Relaxed structures from a DFT study of N on O's site in ZrO2 (Pca21)

They can include metastable forms and reference structures, such as a clean host or a free molecule. Learned potentials proposed many of the starting structures, and made any amorphous part.

A periodic cell (NO63Zr32, charge -1), relaxed in r2SCAN:
96
Lattice="10.5722 0 0 5.2861 -10.1442 0 5.2861 0 -10.1948" pbc="T T T"
Zr 13.358 -6.274 -10.166
Zr 10.729 -3.885 -10.186
Zr 16.014 -3.893 -10.188
Zr 10.762 -8.916 -10.147
O 14.63 -9.962 -8.93
O 19.912 -9.97 -8.927
O 17.289 -5.261 -8.914
O 12.024 -5.21 -8.915
O 9.361 -4.894 -8.922
O 14.653 -4.883 -8.906
O 6.711 -0.256 -8.92
O 11.991 -0.187 -8.923
O 16.569 -7.964 -8.368
N 11.316 -7.949 -8.385
O 8.61 -7.255 -8.37
O 13.971 -7.258 -8.371
O 5.99 -2.9 -8.354
O 11.286 -2.867 -8.363
O 8.647 -2.204 -8.378
O 13.93 -2.19 -8.371
Zr 18.347 -8.963 -7.662
Zr 13.002 -8.94 -7.667
Zr 10.439 -6.294 -7.656
Zr 5.135 -1.178 -7.661
Zr 10.401 -1.172 -7.652
Zr 15.708 -6.257 -7.65
Zr 7.779 -3.894 -7.645
Zr 13.062 -3.879 -7.639
O 9.156 -9.954 -6.376
O 14.452 -9.964 -6.36
O 6.509 -5.259 -6.36
O 11.801 -5.262 -6.359
O 14.442 -4.88 -6.364
O 6.512 -0.202 -6.36
O 11.803 -0.193 -6.377
O 9.133 -4.864 -6.341
O 7.227 -7.958 -5.827
O 12.531 -7.972 -5.769
O 15.16 -7.253 -5.816
O 9.869 -7.246 -5.791
O 7.221 -2.876 -5.819
O 12.508 -2.885 -5.808
O 4.576 -2.191 -5.823
O 9.868 -2.194 -5.823
Zr 10.743 -8.956 -5.112
Zr 16.018 -8.966 -5.117
Zr 8.094 -6.255 -5.098
Zr 13.383 -6.251 -5.098
Zr 5.456 -3.885 -5.102
Zr 10.729 -3.896 -5.098
Zr 8.103 -1.177 -5.102
Zr 13.383 -1.181 -5.108
O 9.361 -9.962 -3.832
O 14.648 -9.954 -3.817
O 6.72 -5.253 -3.812
O 12.001 -5.26 -3.813
O 9.361 -4.886 -3.801
O 14.646 -4.883 -3.819
O 6.718 -0.186 -3.816
O 11.996 -0.19 -3.831
O 5.993 -7.951 -3.295
O 11.272 -7.96 -3.261
O 8.638 -7.265 -3.275
O 13.919 -7.256 -3.268
O 5.994 -2.88 -3.274
O 11.276 -2.88 -3.266
O 3.349 -2.187 -3.272
O 8.639 -2.195 -3.272
Zr 7.761 -8.966 -2.568
Zr 5.125 -6.259 -2.552
Zr 13.047 -3.885 -2.55
Zr 5.128 -1.178 -2.558
Zr 13.057 -8.959 -2.549
Zr 10.404 -6.264 -2.542
Zr 7.768 -3.888 -2.541
Zr 10.41 -1.174 -2.539
O 9.146 -9.955 -1.285
O 14.405 -9.983 -1.284
O 6.484 -5.256 -1.26
O 11.78 -5.259 -1.266
O 3.851 -4.879 -1.272
O 9.125 -4.899 -1.252
O 1.226 -0.189 -1.274
O 6.49 -0.183 -1.27
O 7.232 -7.942 -0.783
O 4.557 -7.266 -0.755
O 12.501 -7.955 -0.722
O 9.863 -7.261 -0.719
O 1.932 -2.888 -0.72
O 7.215 -2.877 -0.729
O 4.579 -2.19 -0.734
O 9.862 -2.2 -0.723
Zr 10.724 -8.96 -0.002
Zr 13.38 -6.255 -0.004
Zr 2.804 -1.182 -0.017
Zr 8.087 -1.178 -0.007

A periodic cell (NO63Zr32, charge +1), relaxed in r2SCAN:
96
Lattice="10.5722 0 0 5.2861 -10.1442 0 5.2861 0 -10.1948" pbc="T T T"
Zr 16.016 -3.901 -10.17
O 11.999 -5.136 -8.958
O 14.64 -9.917 -8.887
O 19.956 -9.936 -8.908
O 17.355 -5.25 -8.891
O 14.651 -5.096 -8.907
O 9.36 -4.837 -8.919
O 6.684 -0.251 -8.913
O 12.016 -0.156 -8.915
N 11.622 -7.759 -8.464
O 13.08 -7.391 -8.512
O 16.514 -7.909 -8.396
O 8.766 -7.303 -8.422
O 11.294 -2.845 -8.366
O 13.948 -2.229 -8.409
O 8.634 -2.138 -8.354
O 5.973 -2.937 -8.328
Zr 18.353 -8.953 -7.656
Zr 5.103 -1.2 -7.661
Zr 10.405 -6.171 -7.649
Zr 15.849 -6.179 -7.571
Zr 13.075 -3.892 -7.638
Zr 7.806 -3.839 -7.639
Zr 10.446 -1.182 -7.637
Zr 13.051 -9.192 -7.546
O 9.134 -9.956 -6.377
O 11.826 -5.271 -6.371
O 9.164 -4.865 -6.352
O 14.474 -4.886 -6.37
O 11.806 -0.168 -6.368
O 14.465 -10.026 -6.301
O 6.547 -5.221 -6.34
O 6.481 -0.23 -6.347
O 15.095 -7.319 -5.965
O 7.199 -7.897 -5.889
O 9.876 -7.261 -5.856
O 7.235 -2.879 -5.797
O 12.521 -2.885 -5.831
O 4.57 -2.187 -5.828
O 9.886 -2.214 -5.816
O 12.535 -8.022 -5.75
Zr 16.028 -8.962 -5.108
Zr 10.74 -8.938 -5.088
Zr 8.126 -6.252 -5.082
Zr 13.381 -6.277 -5.113
Zr 5.447 -3.854 -5.075
Zr 10.759 -3.891 -5.083
Zr 13.385 -1.186 -5.095
Zr 8.115 -1.226 -5.031
O 9.369 -9.961 -3.824
O 14.673 -9.958 -3.793
O 12.019 -5.268 -3.808
O 6.731 -5.245 -3.823
O 9.381 -4.891 -3.806
O 14.654 -4.896 -3.827
O 6.731 -0.182 -3.803
O 12.01 -0.183 -3.825
O 6.021 -7.924 -3.365
O 11.28 -7.952 -3.253
O 8.668 -7.264 -3.299
O 13.952 -7.274 -3.316
O 6.007 -2.86 -3.276
O 11.303 -2.877 -3.272
O 3.369 -2.193 -3.268
O 8.672 -2.192 -3.252
Zr 7.78 -8.956 -2.583
Zr 13.072 -8.956 -2.553
Zr 5.131 -6.265 -2.578
Zr 7.776 -3.877 -2.565
Zr 10.427 -6.255 -2.525
Zr 13.061 -3.885 -2.548
Zr 5.139 -1.158 -2.547
Zr 10.437 -1.181 -2.531
O 14.432 -9.966 -1.269
O 9.147 -9.937 -1.271
O 6.495 -5.229 -1.296
O 3.873 -4.876 -1.273
O 9.147 -4.844 -1.269
O 1.232 -0.165 -1.272
O 6.51 -0.17 -1.265
O 11.79 -5.252 -1.245
O 7.167 -7.91 -0.866
O 4.558 -7.282 -0.793
O 7.215 -2.853 -0.751
O 12.489 -7.923 -0.737
O 9.796 -7.257 -0.7
O 1.928 -2.879 -0.708
O 4.576 -2.153 -0.714
O 9.884 -2.19 -0.702
Zr 7.99 -6.202 -0.107
Zr 5.49 -8.938 -0.022
Zr 10.732 -8.939 -0.022
Zr 13.406 -6.245 -0.018
Zr 5.453 -3.846 -0.009
Zr 2.813 -1.179 -0.02
Zr 8.1 -1.17 -0.015

A periodic cell (NO63Zr32, charge +3), relaxed in r2SCAN:
96
Lattice="10.5722 0 0 5.2861 -10.1442 0 5.2861 0 -10.1948" pbc="T T T"
Zr 10.739 -3.924 -10.187
Zr 15.98 -3.868 -10.19
Zr 8.138 -1.219 -10.177
N 10.148 -7.438 -9.122
O 14.72 -9.988 -8.89
O 19.928 -10.005 -8.924
O 12.004 -5.298 -8.874
O 17.252 -5.262 -8.891
O 14.644 -4.925 -8.899
O 9.268 -4.843 -8.913
O 12.006 -0.241 -8.905
O 6.717 -0.004 -8.894
O 8.844 -7.403 -8.49
O 16.678 -7.916 -8.409
O 13.885 -7.326 -8.396
O 6.002 -2.84 -8.392
O 13.932 -2.215 -8.39
O 11.262 -2.956 -8.348
O 8.621 -2.136 -8.304
Zr 7.729 -3.851 -7.651
Zr 13.23 -9.052 -7.565
Zr 18.3 -9.085 -7.618
Zr 15.685 -6.276 -7.62
Zr 13.092 -3.887 -7.628
Zr 5.126 -1.186 -7.621
Zr 10.452 -1.249 -7.622
Zr 10.409 -5.991 -7.519
O 9.162 -9.96 -6.355
O 6.494 -5.26 -6.369
O 6.535 -0.173 -6.366
O 11.809 -0.187 -6.356
O 14.486 -9.993 -6.329
O 11.815 -5.19 -6.293
O 14.425 -4.922 -6.349
O 9.135 -4.831 -6.349
O 12.434 -7.876 -6.001
O 7.212 -7.937 -5.864
O 9.847 -7.257 -5.918
O 15.112 -7.312 -5.828
O 7.214 -2.882 -5.821
O 12.518 -2.845 -5.822
O 4.58 -2.195 -5.842
O 9.884 -2.179 -5.771
Zr 10.734 -8.95 -5.115
Zr 16.05 -8.957 -5.056
Zr 8.1 -6.271 -5.099
Zr 13.369 -6.267 -5.066
Zr 5.451 -3.878 -5.107
Zr 8.086 -1.215 -5.072
Zr 13.4 -1.19 -5.066
Zr 10.765 -3.835 -5.02
O 9.387 -9.957 -3.801
O 14.639 -9.958 -3.826
O 6.715 -5.277 -3.819
O 12.038 -5.246 -3.774
O 9.368 -4.901 -3.81
O 14.666 -4.878 -3.827
O 6.711 -0.183 -3.825
O 12.022 -0.162 -3.817
O 11.344 -7.907 -3.371
O 8.661 -7.293 -3.311
O 6.019 -2.892 -3.273
O 3.382 -2.194 -3.265
O 8.661 -2.215 -3.271
O 6.008 -7.964 -3.21
O 13.992 -7.263 -3.227
O 11.331 -2.878 -3.237
Zr 13.048 -8.96 -2.58
Zr 10.411 -6.262 -2.561
Zr 5.192 -6.192 -2.626
Zr 10.415 -1.195 -2.599
Zr 7.816 -8.976 -2.523
Zr 7.78 -3.9 -2.538
Zr 13.093 -3.875 -2.521
Zr 5.151 -1.191 -2.545
O 14.468 -9.957 -1.309
O 6.499 -5.295 -1.258
O 11.75 -5.242 -1.26
O 3.867 -4.998 -1.286
O 9.137 -4.9 -1.258
O 1.314 -0.341 -1.302
O 6.536 -0.178 -1.265
O 9.182 -9.976 -1.24
O 12.522 -7.916 -0.777
O 9.84 -7.307 -0.765
O 7.149 -8 -0.683
O 7.214 -2.91 -0.712
O 4.573 -2.236 -0.72
O 9.875 -2.171 -0.74
O 1.981 -2.954 -0.648
O 4.593 -7.274 -0.324
Zr 5.456 -9.206 -0.121
Zr 10.757 -8.971 -0.002
Zr 8.095 -6.291 -0.003
Zr 13.215 -6.161 -0.037
Zr 8.092 -1.219 -0.014

A periodic cell (NO63Zr32, atomic moments summing to 0.7 μB), relaxed in r2SCAN:
96
Lattice="10.5722 0 0 5.2861 -10.1442 0 5.2861 0 -10.1948" pbc="T T T"
O 14.651 -9.964 -8.916
O 19.946 -9.93 -8.913
O 11.989 -5.26 -8.909
O 17.278 -5.262 -8.914
O 9.335 -4.853 -8.925
O 14.633 -4.889 -8.915
O 6.714 -0.223 -8.923
O 12.009 -0.179 -8.917
O 16.556 -7.95 -8.364
N 11.297 -7.927 -8.374
O 13.888 -7.271 -8.371
O 8.638 -7.247 -8.36
O 5.985 -2.891 -8.363
O 11.286 -2.883 -8.373
O 8.641 -2.184 -8.361
O 13.925 -2.179 -8.37
Zr 7.754 -3.877 -7.65
Zr 5.131 -1.174 -7.656
Zr 13.067 -8.996 -7.647
Zr 18.343 -8.953 -7.648
Zr 10.389 -6.184 -7.635
Zr 15.693 -6.248 -7.644
Zr 13.058 -3.88 -7.642
Zr 10.42 -1.186 -7.645
O 14.451 -9.972 -6.353
O 9.153 -9.95 -6.372
O 6.491 -5.256 -6.366
O 11.788 -5.244 -6.353
O 9.124 -4.864 -6.351
O 14.428 -4.885 -6.367
O 6.507 -0.187 -6.37
O 11.799 -0.183 -6.372
O 7.224 -7.952 -5.82
O 12.537 -7.982 -5.766
O 15.154 -7.261 -5.826
O 9.868 -7.249 -5.811
O 7.215 -2.876 -5.819
O 12.508 -2.875 -5.821
O 4.577 -2.187 -5.826
O 9.87 -2.192 -5.818
Zr 16.022 -8.961 -5.102
Zr 10.745 -8.946 -5.106
Zr 8.088 -6.255 -5.093
Zr 13.376 -6.261 -5.095
Zr 5.443 -3.883 -5.099
Zr 10.734 -3.881 -5.083
Zr 8.095 -1.186 -5.093
Zr 13.385 -1.177 -5.106
O 9.36 -9.953 -3.824
O 14.646 -9.957 -3.814
O 6.715 -5.254 -3.818
O 12.004 -5.257 -3.81
O 9.36 -4.887 -3.81
O 14.646 -4.884 -3.818
O 6.716 -0.187 -3.817
O 12.002 -0.187 -3.828
O 6 -7.956 -3.276
O 11.277 -7.957 -3.26
O 8.639 -7.259 -3.267
O 13.926 -7.259 -3.272
O 5.997 -2.879 -3.271
O 11.286 -2.881 -3.266
O 3.356 -2.187 -3.274
O 8.644 -2.196 -3.276
Zr 7.775 -8.967 -2.565
Zr 13.055 -8.957 -2.554
Zr 5.124 -6.257 -2.556
Zr 7.769 -3.889 -2.553
Zr 5.13 -1.176 -2.557
Zr 10.412 -1.182 -2.552
Zr 10.414 -6.255 -2.546
Zr 13.059 -3.885 -2.549
O 9.148 -9.951 -1.272
O 14.422 -9.972 -1.277
O 6.501 -5.257 -1.267
O 11.79 -5.258 -1.266
O 3.862 -4.884 -1.272
O 9.143 -4.882 -1.266
O 1.232 -0.194 -1.287
O 6.5 -0.185 -1.269
O 4.557 -7.269 -0.757
O 12.502 -7.953 -0.721
O 7.217 -7.948 -0.734
O 9.859 -7.256 -0.715
O 1.937 -2.887 -0.716
O 7.221 -2.877 -0.725
O 4.58 -2.188 -0.729
O 9.868 -2.188 -0.721
Zr 5.457 -8.956 -0.038
Zr 10.734 -8.957 -0.005
Zr 8.083 -6.252 -0.005
Zr 13.377 -6.253 -0.005
Zr 5.446 -3.883 -0.01
Zr 10.732 -3.891 0
Zr 2.81 -1.187 -0.006
Zr 8.091 -1.183 -0.004

A periodic cell (NO63Zr32, charge +2, atomic moments summing to 0.7 μB), relaxed in r2SCAN:
96
Lattice="10.5722 0 0 5.2861 -10.1442 0 5.2861 0 -10.1948" pbc="T T T"
Zr 10.731 -3.908 -10.184
Zr 8.09 -1.184 -10.174
O 19.89 -10.028 -8.959
O 11.981 -10.117 -8.907
O 14.693 -9.983 -8.892
O 12.02 -5.307 -8.855
O 17.309 -5.293 -8.904
O 9.319 -4.914 -8.901
O 14.665 -4.91 -8.902
O 11.971 -0.267 -8.911
N 10.336 -7.764 -8.578
O 16.697 -7.927 -8.412
O 8.99 -7.468 -8.409
O 13.898 -7.323 -8.415
O 6.013 -2.842 -8.403
O 13.931 -2.205 -8.372
O 11.261 -2.961 -8.332
O 8.622 -2.167 -8.339
Zr 7.737 -3.881 -7.653
Zr 5.138 -1.168 -7.65
Zr 18.269 -9.11 -7.625
Zr 13.198 -9.032 -7.574
Zr 15.702 -6.271 -7.646
Zr 13.102 -3.874 -7.624
Zr 10.423 -1.251 -7.64
Zr 10.466 -5.988 -7.454
O 9.174 -9.935 -6.371
O 6.486 -5.261 -6.367
O 14.443 -4.908 -6.355
O 6.532 -0.171 -6.364
O 11.802 -0.191 -6.367
O 14.46 -9.996 -6.342
O 11.833 -5.142 -6.261
O 9.117 -4.83 -6.325
O 12.413 -7.848 -6.019
O 7.221 -7.945 -5.879
O 15.11 -7.325 -5.887
O 9.866 -7.203 -5.782
O 7.213 -2.883 -5.832
O 12.523 -2.828 -5.81
O 4.594 -2.186 -5.85
O 9.877 -2.176 -5.787
Zr 16.038 -8.956 -5.071
Zr 10.738 -8.94 -5.106
Zr 8.078 -6.271 -5.076
Zr 13.384 -6.251 -5.087
Zr 5.452 -3.88 -5.09
Zr 8.077 -1.215 -5.069
Zr 13.416 -1.181 -5.074
Zr 10.747 -3.814 -4.998
O 14.653 -9.966 -3.825
O 9.386 -9.945 -3.802
O 6.723 -5.254 -3.807
O 12.029 -5.248 -3.776
O 9.367 -4.891 -3.796
O 14.66 -4.892 -3.813
O 6.727 -0.162 -3.819
O 12.023 -0.176 -3.821
O 13.955 -7.29 -3.352
O 6.026 -7.951 -3.294
O 11.321 -7.926 -3.327
O 8.644 -7.27 -3.265
O 6.022 -2.867 -3.277
O 3.385 -2.191 -3.278
O 8.659 -2.219 -3.278
O 11.32 -2.876 -3.229
Zr 13.059 -8.945 -2.567
Zr 5.143 -6.262 -2.564
Zr 10.417 -6.26 -2.557
Zr 10.414 -1.188 -2.572
Zr 7.793 -8.97 -2.53
Zr 7.775 -3.908 -2.534
Zr 13.091 -3.874 -2.538
Zr 5.143 -1.186 -2.537
O 14.425 -10.002 -1.313
O 11.807 -5.269 -1.258
O 3.873 -4.896 -1.272
O 9.157 -4.899 -1.258
O 1.249 -0.26 -1.289
O 6.512 -0.183 -1.265
O 9.149 -9.97 -1.244
O 6.496 -5.28 -1.248
O 12.497 -7.942 -0.75
O 4.491 -7.313 -0.838
O 9.846 -7.295 -0.751
O 7.145 -7.959 -0.708
O 1.958 -2.905 -0.69
O 7.204 -2.916 -0.706
O 4.569 -2.205 -0.706
O 9.858 -2.208 -0.741
Zr 5.359 -9.043 -0.156
Zr 13.348 -6.212 -0.083
Zr 10.742 -8.969 -0.009
Zr 8.092 -6.277 -0.01
Zr 10.732 -3.886 -0.006
Zr 8.088 -1.226 -0.016

A periodic cell (NO63Zr32, charge +5), relaxed in r2SCAN:
96
Lattice="10.5722 0 0 5.2861 -10.1442 0 5.2861 0 -10.1948" pbc="T T T"
Zr 8.031 -1.206 -10.175
O 11.89 -5.327 -8.975
O 9.182 -4.653 -9.017
O 11.963 -10.042 -8.93
O 14.728 -9.995 -8.926
O 19.944 -9.906 -8.916
O 17.234 -5.243 -8.908
O 14.584 -4.915 -8.933
O 12.021 -0.191 -8.916
O 16.619 -7.899 -8.446
O 8.866 -7.25 -8.401
O 13.814 -7.311 -8.407
O 11.251 -2.972 -8.39
O 5.979 -2.779 -8.43
O 13.92 -2.167 -8.352
O 8.549 -2.038 -8.259
Zr 10.225 -5.849 -7.827
Zr 13.333 -9.118 -7.72
Zr 18.334 -8.95 -7.671
Zr 15.686 -6.242 -7.656
Zr 13.066 -3.881 -7.697
Zr 7.648 -3.791 -7.665
Zr 10.491 -1.248 -7.651
Zr 5.114 -1.118 -7.634
N 11.395 -7.328 -6.618
O 11.789 -5.279 -6.371
O 6.439 -5.217 -6.369
O 9.114 -4.934 -6.389
O 14.452 -4.816 -6.371
O 11.829 -0.171 -6.378
O 6.597 -0.141 -6.372
O 14.525 -9.971 -6.349
O 9.156 -9.896 -6.321
O 12.374 -7.879 -5.98
O 10.271 -7.426 -5.999
O 7.255 -7.883 -5.908
O 15.059 -7.311 -5.89
O 12.507 -2.921 -5.865
O 7.206 -2.891 -5.796
O 9.89 -2.221 -5.839
O 4.614 -2.085 -5.803
Zr 16.069 -8.956 -5.087
Zr 5.43 -3.811 -5.086
Zr 8.153 -1.227 -5.121
Zr 13.335 -1.234 -5.096
Zr 7.95 -6.189 -5.048
Zr 13.518 -6.102 -5.021
Zr 10.735 -3.873 -5.048
Zr 10.691 -9.305 -4.883
O 14.649 -9.963 -3.838
O 12.007 -5.282 -3.814
O 6.7 -5.244 -3.82
O 9.351 -4.948 -3.849
O 14.662 -4.903 -3.821
O 6.72 -0.293 -3.799
O 12.015 -0.173 -3.821
O 9.327 -10.101 -3.718
O 8.729 -7.389 -3.48
O 11.331 -8.001 -3.381
O 6.052 -7.926 -3.311
O 13.964 -7.301 -3.343
O 11.29 -2.896 -3.301
O 3.355 -2.277 -3.306
O 8.664 -2.229 -3.329
O 5.98 -2.937 -3.209
Zr 13.065 -8.97 -2.572
Zr 10.417 -6.302 -2.582
Zr 10.403 -1.216 -2.587
Zr 7.782 -8.969 -2.522
Zr 5.132 -6.29 -2.521
Zr 7.795 -3.881 -2.548
Zr 13.037 -3.894 -2.516
Zr 5.101 -1.298 -2.44
O 14.428 -9.976 -1.298
O 6.534 -5.277 -1.304
O 11.759 -5.284 -1.269
O 3.854 -4.929 -1.298
O 9.156 -4.915 -1.302
O 1.194 -0.234 -1.292
O 6.503 -0.195 -1.273
O 9.103 -9.992 -1.22
O 12.489 -7.936 -0.797
O 9.786 -7.34 -0.84
O 9.823 -2.209 -0.764
O 7.126 -7.952 -0.733
O 4.547 -7.27 -0.728
O 1.903 -2.897 -0.722
O 7.189 -2.869 -0.737
O 4.498 -2.208 -0.671
Zr 5.361 -9.04 -0.165
Zr 8.085 -6.28 -0.06
Zr 5.461 -3.891 -0.108
Zr 10.759 -8.97 -0.048
Zr 13.308 -6.24 -0.041
Zr 10.693 -3.897 -0.032
Zr 8.087 -1.196 -0.002

A periodic cell (NO63Zr32, charge +4, atomic moments summing to 0.8 μB), relaxed in r2SCAN:
96
Lattice="10.5722 0 0 5.2861 -10.1442 0 5.2861 0 -10.1948" pbc="T T T"
Zr 16.04 -8.973 -10.191
Zr 10.738 -3.943 -10.178
Zr 15.96 -3.849 -10.188
Zr 8.176 -1.253 -10.176
N 9.997 -7.49 -9.108
O 14.729 -10.007 -8.889
O 19.945 -9.98 -8.917
O 11.986 -5.347 -8.86
O 17.22 -5.254 -8.894
O 9.264 -4.891 -8.907
O 14.624 -4.923 -8.908
O 12.007 -0.255 -8.899
O 6.733 -0.029 -8.896
O 8.786 -7.365 -8.494
O 16.679 -7.92 -8.408
O 13.91 -7.341 -8.418
O 6.001 -2.836 -8.388
O 13.935 -2.206 -8.393
O 11.26 -2.985 -8.341
O 8.643 -2.158 -8.307
Zr 7.724 -3.855 -7.659
Zr 18.273 -9.105 -7.592
Zr 13.247 -9.049 -7.56
Zr 15.675 -6.277 -7.623
Zr 13.097 -3.881 -7.632
Zr 10.458 -1.263 -7.616
Zr 5.123 -1.188 -7.61
Zr 10.438 -5.961 -7.46
O 6.506 -5.264 -6.372
O 14.426 -4.924 -6.355
O 6.541 -0.163 -6.37
O 11.807 -0.183 -6.351
O 9.162 -9.956 -6.347
O 14.489 -9.994 -6.328
O 11.821 -5.159 -6.271
O 9.159 -4.81 -6.345
O 12.411 -7.842 -6.048
O 7.205 -7.934 -5.86
O 9.833 -7.257 -5.944
O 15.103 -7.315 -5.833
O 7.219 -2.881 -5.835
O 12.521 -2.829 -5.833
O 4.583 -2.191 -5.837
O 9.89 -2.163 -5.755
Zr 10.741 -8.95 -5.121
Zr 8.094 -6.262 -5.104
Zr 13.368 -6.264 -5.061
Zr 5.458 -3.873 -5.116
Zr 8.081 -1.214 -5.075
Zr 13.403 -1.189 -5.055
Zr 16.047 -8.949 -5.047
Zr 10.769 -3.808 -4.996
O 14.629 -9.951 -3.826
O 9.394 -9.946 -3.798
O 6.718 -5.268 -3.825
O 12.045 -5.235 -3.77
O 9.367 -4.898 -3.814
O 14.666 -4.865 -3.839
O 6.712 -0.173 -3.827
O 12.023 -0.155 -3.813
O 11.362 -7.889 -3.399
O 8.663 -7.292 -3.325
O 6.026 -2.886 -3.282
O 3.391 -2.185 -3.259
O 8.665 -2.214 -3.269
O 6.018 -7.961 -3.209
O 14.003 -7.26 -3.237
O 11.346 -2.867 -3.225
Zr 5.198 -6.18 -2.659
Zr 13.053 -8.953 -2.581
Zr 10.405 -6.26 -2.575
Zr 10.406 -1.19 -2.615
Zr 7.837 -8.977 -2.536
Zr 7.778 -3.894 -2.534
Zr 13.104 -3.866 -2.522
Zr 5.164 -1.185 -2.549
O 14.503 -9.931 -1.304
O 6.492 -5.313 -1.254
O 11.722 -5.221 -1.274
O 3.87 -5.035 -1.295
O 9.131 -4.899 -1.26
O 1.34 -0.377 -1.314
O 6.552 -0.172 -1.264
O 9.19 -9.984 -1.237
O 12.515 -7.901 -0.782
O 9.827 -7.319 -0.787
O 7.117 -8.011 -0.668
O 7.219 -2.917 -0.698
O 4.587 -2.258 -0.732
O 9.88 -2.148 -0.742
O 1.996 -2.982 -0.626
O 4.545 -7.289 -0.232
Zr 5.544 -9.282 -0.13
Zr 13.15 -6.123 -0.065
Zr 8.106 -6.291 -0.006
Zr 8.097 -1.209 -0.015

A periodic cell (NO63Zr32, charge -1), relaxed in r2SCAN:
96
Lattice="10.5722 0 0 5.2861 -10.1442 0 5.2861 0 -10.1948" pbc="T T T"
Zr 10.731 -8.957 -10.186
Zr 18.671 -6.263 -10.186
Zr 16.016 -3.891 -10.188
Zr 8.093 -1.182 -10.192
Zr 13.377 -1.201 -10.178
O 11.996 -5.254 -8.971
O 14.65 -9.965 -8.912
O 19.936 -9.957 -8.912
O 17.291 -5.257 -8.914
O 9.364 -4.873 -8.916
O 14.642 -4.902 -8.924
O 6.717 -0.187 -8.914
O 12.009 -0.174 -8.915
O 11.285 -7.955 -8.365
O 16.562 -7.953 -8.374
O 8.624 -7.266 -8.379
O 13.922 -7.266 -8.377
O 5.996 -2.889 -8.362
O 11.293 -2.863 -8.416
O 8.637 -2.189 -8.373
O 13.93 -2.187 -8.363
Zr 15.702 -6.254 -7.652
Zr 7.779 -3.894 -7.651
Zr 13.05 -8.957 -7.641
Zr 18.346 -8.949 -7.65
Zr 10.456 -6.22 -7.623
Zr 13.02 -3.94 -7.628
Zr 5.113 -1.196 -7.646
Zr 10.421 -1.196 -7.642
O 9.141 -9.957 -6.368
O 14.43 -9.961 -6.365
O 6.512 -5.267 -6.373
N 11.818 -5.258 -6.369
O 9.127 -4.899 -6.367
O 14.482 -4.853 -6.376
O 6.504 -0.2 -6.368
O 11.776 -0.17 -6.367
O 7.207 -7.952 -5.822
O 12.516 -7.987 -5.798
O 9.846 -7.288 -5.813
O 15.135 -7.258 -5.84
O 7.22 -2.889 -5.822
O 12.496 -2.826 -5.84
O 4.587 -2.174 -5.803
O 9.854 -2.204 -5.846
Zr 10.741 -8.965 -5.101
Zr 16.006 -8.95 -5.105
Zr 8.094 -6.263 -5.103
Zr 13.343 -6.214 -5.14
Zr 5.45 -3.891 -5.11
Zr 10.762 -3.926 -5.121
Zr 8.1 -1.192 -5.106
Zr 13.374 -1.173 -5.099
O 9.36 -9.95 -3.811
O 14.646 -9.963 -3.818
O 6.704 -5.261 -3.834
O 12.001 -5.26 -3.778
O 9.357 -4.899 -3.823
O 14.628 -4.877 -3.828
O 6.719 -0.195 -3.815
O 11.998 -0.18 -3.818
O 5.993 -7.951 -3.277
O 11.275 -7.96 -3.265
O 8.631 -7.261 -3.26
O 13.917 -7.267 -3.259
O 5.995 -2.885 -3.273
O 11.297 -2.874 -3.26
O 3.353 -2.183 -3.268
O 8.645 -2.198 -3.28
Zr 7.765 -8.961 -2.551
Zr 13.056 -8.959 -2.55
Zr 5.104 -6.257 -2.57
Zr 10.416 -6.254 -2.551
Zr 7.768 -3.898 -2.569
Zr 5.128 -1.183 -2.554
Zr 10.412 -1.19 -2.551
Zr 13.052 -3.88 -2.541
O 9.14 -9.956 -1.266
O 14.422 -9.967 -1.263
O 6.501 -5.263 -1.298
O 11.782 -5.257 -1.253
O 3.858 -4.89 -1.27
O 9.143 -4.884 -1.275
O 1.21 -0.186 -1.266
O 6.493 -0.188 -1.264
O 7.221 -7.96 -0.723
O 12.506 -7.954 -0.722
O 4.581 -7.265 -0.729
O 9.867 -7.265 -0.726
O 1.936 -2.882 -0.709
O 7.223 -2.882 -0.748
O 4.573 -2.192 -0.735
O 9.868 -2.194 -0.723
Zr 10.734 -8.964 0
Zr 8.092 -6.259 -0.015
Zr 5.451 -3.894 -0.021
